Relaxed structures: Hf2TiS3Se3

In Hf2TiS3Se3, one S atom in 12 (site 3 of 3) was replaced by Cl, As or Bi. All runs used one cell of 36 atoms, in which the atoms and the lattice relaxed.

Hf2TiS3Se3 (P3m1), relaxed in PBE+D3(BJ) (GPAW):
{"group": "P3m1", "cell": {"a": 3.593, "c": 17.541}, "sites": [["Hf", "1a", 0, 0, 0.334], ["Hf", "1a", 0, 0, 0.9933], ["S", "1b", "1/3", "2/3", 0.077], ["S", "1b", "1/3", "2/3", 0.7507], ["S", "1c", "2/3", "1/3", 0.91], ["Se", "1b", "1/3", "2/3", 0.4278], ["Se", "1c", "2/3", "1/3", 0.2402], ["Se", "1c", "2/3", "1/3", 0.589], ["Ti", "1a", 0, 0, 0.678]]}

Hf2TiS3Se3 (P3m1), relaxed in r2SCAN+rVV10 (VASP):
{"group": "P3m1", "cell": {"a": 3.633, "c": 17.963}, "sites": [["Hf", "1a", 0, 0, 0.0057], ["Hf", "1a", 0, 0, 0.667], ["S", "1b", "1/3", "2/3", 0.0854], ["S", "1c", "2/3", "1/3", 0.252], ["S", "1c", "2/3", "1/3", 0.926], ["Se", "1b", "1/3", "2/3", 0.4075], ["Se", "1b", "1/3", "2/3", 0.7563], ["Se", "1c", "2/3", "1/3", 0.5777], ["Ti", "1a", 0, 0, 0.3223]]}

Cl substituting for S (site 3 of 3) in Hf2TiS3Se3 (P3m1), 1 in 12, spin-polarized, relaxed in PBE+D3(BJ) (GPAW):
{"group": "P3m1", "cell": {"a": 7.203, "c": 17.579}, "sites": [["Cl", "1a", 0, 0, 0.7547], ["Hf", "1b", "1/3", "2/3", 0.3339], ["Hf", "1b", "1/3", "2/3", 0.9951], ["Hf", "3d", 0.3332, 0.1666, 0.3337], ["Hf", "3d", 0.3334, 0.1667, 0.9944], ["S", "1a", 0, 0, 0.0776], ["S", "1c", "2/3", "1/3", 0.9115], ["S", "3d", 0.1671, 0.3342, 0.9117], ["S", "3d", 0.5002, 0.0005, 0.0779], ["S", "3d", 0.5002, 0.0005, 0.75], ["Se", "1a", 0, 0, 0.4267], ["Se", "1c", "2/3", "1/3", 0.2404], ["Se", "1c", "2/3", "1/3", 0.5855], ["Se", "3d", 0.1647, 0.3294, 0.5896], ["Se", "3d", 0.1669, 0.3338, 0.2407], ["Se", "3d", 0.5, 0.0001, 0.4271], ["Ti", "1b", "1/3", "2/3", 0.6731], ["Ti", "3d", 0.3501, 0.175, 0.6754]]}

As substituting for S (site 3 of 3) in Hf2TiS3Se3 (P3m1), 1 in 12, relaxed in PBE+D3(BJ) (GPAW):
{"group": "P3m1", "cell": {"a": 7.195, "c": 17.454}, "sites": [["As", "1a", 0, 0, 0.7595], ["Hf", "1b", "1/3", "2/3", 0.3341], ["Hf", "1b", "1/3", "2/3", 0.9913], ["Hf", "3d", 0.3334, 0.1667, 0.334], ["Hf", "3d", 0.3336, 0.1668, 0.9939], ["S", "1a", 0, 0, 0.0778], ["S", "1c", "2/3", "1/3", 0.9102], ["S", "3d", 0.0022, 0.5011, 0.077], ["S", "3d", 0.0024, 0.5012, 0.7503], ["S", "3d", 0.1651, 0.3303, 0.9094], ["Se", "1a", 0, 0, 0.4279], ["Se", "1c", "2/3", "1/3", 0.2397], ["Se", "1c", "2/3", "1/3", 0.5872], ["Se", "3d", 0.1665, 0.3329, 0.5883], ["Se", "3d", 0.1668, 0.3336, 0.24], ["Se", "3d", 0.5001, 0.0002, 0.4281], ["Ti", "1b", "1/3", "2/3", 0.679], ["Ti", "3d", 0.3345, 0.1672, 0.6768]]}

Bi substituting for S (site 3 of 3) in Hf2TiS3Se3 (P3m1), 1 in 12, spin-polarized, relaxed in PBE+D3(BJ) (GPAW):
{"group": "P3m1", "cell": {"a": 7.222, "c": 17.632}, "sites": [["Bi", "1a", 0, 0, 0.7734], ["Hf", "1b", "1/3", "2/3", 0.3332], ["Hf", "1b", "1/3", "2/3", 0.9932], ["Hf", "3d", 0.3332, 0.1666, 0.3337], ["Hf", "3d", 0.3348, 0.1674, 0.9991], ["S", "1a", 0, 0, 0.081], ["S", "1c", "2/3", "1/3", 0.9152], ["S", "3d", 0.0013, 0.5006, 0.7455], ["S", "3d", 0.0049, 0.5024, 0.0796], ["S", "3d", 0.1637, 0.3273, 0.914], ["Se", "1a", 0, 0, 0.426], ["Se", "1c", "2/3", "1/3", 0.2409], ["Se", "1c", "2/3", "1/3", 0.5798], ["Se", "3d", 0.0001, 0.5001, 0.4264], ["Se", "3d", 0.165, 0.3301, 0.5868], ["Se", "3d", 0.1669, 0.3338, 0.2413], ["Ti", "1b", "1/3", "2/3", 0.6762], ["Ti", "3d", 0.3506, 0.1753, 0.6675]]}

Bi substituting for S (site 3 of 3) in Hf2TiS3Se3 (P3m1), 1 in 12, spin-polarized, relaxed in r2SCAN+rVV10 (VASP):
{"group": "P3m1", "cell": {"a": 7.29, "c": 18.138}, "sites": [["Bi", "1a", 0, 0, 0.7708], ["Hf", "1b", "1/3", "2/3", 0.3322], ["Hf", "1b", "1/3", "2/3", 0.9958], ["Hf", "3d", 0.3332, 0.1666, 0.3326], ["Hf", "3d", 0.3344, 0.1672, 0.9989], ["S", "1a", 0, 0, 0.077], ["S", "1c", "2/3", "1/3", 0.9194], ["S", "3d", 0.0014, 0.5007, 0.7431], ["S", "3d", 0.0023, 0.5012, 0.0764], ["S", "3d", 0.1653, 0.3306, 0.919], ["Se", "1a", 0, 0, 0.4206], ["Se", "1c", "2/3", "1/3", 0.2443], ["Se", "1c", "2/3", "1/3", 0.584], ["Se", "3d", 0.0005, 0.5002, 0.4206], ["Se", "3d", 0.1652, 0.3304, 0.5904], ["Se", "3d", 0.1666, 0.3332, 0.2443], ["Ti", "1b", "1/3", "2/3", 0.676], ["Ti", "3d", 0.3486, 0.1743, 0.6681]]}
